Relaxed structures: Pt

In pure Pt, every Pt atom was replaced by Rh or Pd. Each began in the structure of Pt, and the atoms and the lattice relaxed within its symmetry.

Rh (P63/mmc), relaxed in PBE (GPAW):
{"group": "P6_3/mmc", "cell": {"a": 2.729, "c": 4.399}, "sites": [["Rh", "2c", "1/3", "2/3", 0.25]]}
